Relaxed structures: InGaZnO4

In InGaZnO4, one Ga atom in 4 was replaced by Cd or Hg. All runs used one cell of 28 atoms, in which the atoms and the lattice relaxed.

Cd substituting for Ga in InGaZnO4 (R3m), 1 in 4, spin-polarized, relaxed in PBEsol (VASP):
{"group": "R3m", "cell": {"a": 6.725, "c": 25.849}, "sites": [["Cd", "3a", 0, 0, 0.7866], ["Ga", "9b", 0.1668, 0.3336, 0.1197], ["In", "3a", 0, 0, 0.0014], ["In", "9b", 0.0024, 0.5012, 0.0011], ["O", "3a", 0, 0, 0.1215], ["O", "3a", 0, 0, 0.2951], ["O", "3a", 0, 0, 0.7045], ["O", "3a", 0, 0, 0.8723], ["O", "9b", 0.0019, 0.501, 0.7101], ["O", "9b", 0.0059, 0.503, 0.8654], ["O", "9b", 0.0299, 0.515, 0.1251], ["O", "9b", 0.1667, 0.3334, 0.6277], ["Zn", "3a", 0, 0, 0.2182], ["Zn", "9b", 0.005, 0.5025, 0.2176]]}

Hg substituting for Ga in InGaZnO4 (R3m), 1 in 4, spin-polarized, relaxed in PBEsol (VASP):
{"group": "R3m", "cell": {"a": 6.753, "c": 25.797}, "sites": [["Ga", "9b", 0.0021, 0.501, 0.7866], ["Hg", "3a", 0, 0, 0.7872], ["In", "3a", 0, 0, 0.0018], ["In", "9b", 0.0037, 0.5018, 0.0013], ["O", "3a", 0, 0, 0.1209], ["O", "3a", 0, 0, 0.2953], ["O", "3a", 0, 0, 0.7052], ["O", "3a", 0, 0, 0.8712], ["O", "9b", 0.0009, 0.5004, 0.2949], ["O", "9b", 0.0027, 0.5013, 0.7099], ["O", "9b", 0.0063, 0.5032, 0.8651], ["O", "9b", 0.0358, 0.5179, 0.1241], ["Zn", "3a", 0, 0, 0.2184], ["Zn", "9b", 0.0092, 0.5046, 0.2181]]}
